VMn2Hf (Fm-3m)

VMn2Hf was modelled from VFe2Al (Fm-3m) by replacing Fe by Mn, then replacing Al by Hf.

Method
The DFT code relaxed the cell in PBEsol, with the DFT code's soft PAW datasets, plane waves to 420 eV, Gaussian smearing of 0.1 eV. A copy was also relaxed with the machine-learned potential MACE-MPA-0.

Computing times, on virtual CPUs of a shared Intel Xeon (Granite Rapids) server
Method | k-points | One run
PBEsol | 11×11×11 | 61 s on 1 CPU
r2SCAN | 11×11×11 | 2.3 min on 1 CPU
MACE-MPA-0 | n/a | under 1 s on 1 CPU
One run is the wall time to compute the 4-atom cell from scratch, at fixed geometry with those k-points, plus any analysis of its bands, orbitals and charges, which differs between methods.

The density of states is a broadened average over interpolated bands, and can be 20% or more from the value at the Fermi level itself. The formation energy's elemental references include antiferromagnetic fcc Mn. The Fermi velocity is from interpolated bands, which at times puts it 10 to 20% too low. Bulk VMn2Hf was computed with parallel spins. At its relaxed geometry under PBEsol, one antiparallel start ends within 15 meV per magnetic atom, so the true order is left open.

Properties
Formation energy (eV/atom): PBEsol gives −0.148, MACE-MPA-0 gives −0.195
Spin moment per atom (μB): PBEsol gives 0.11
Volume per atom (Å³): PBEsol gives 13.25, MACE-MPA-0 gives 13.69
Bulk modulus (GPa): PBEsol gives 200, MACE-MPA-0 gives 183
Density of states at E_F (states/eV per atom): PBEsol gives 0.74
Shear modulus (GPa): PBEsol gives 76, MACE-MPA-0 gives 65
Debye temperature from elasticity (K): PBEsol gives 376, MACE-MPA-0 gives 352
Highest phonon at Γ (cm⁻¹): PBEsol gives 249, MACE-MPA-0 gives 241
Mean Fermi velocity (10⁵ m/s): PBEsol gives 3.7

It has no band gap in PBEsol, and the states at the Fermi level are mainly Mn d.

Stability
At 0 K, PBEsol finds no imaginary vibration at the zone centre.

Structure
Cubic, Fm-3m (No. 225), with a = 5.963 Å
Hf 4a (0, 0, 0)
V 4b (0, 0, 1/2)
Mn 8c (1/4, 1/4, 1/4)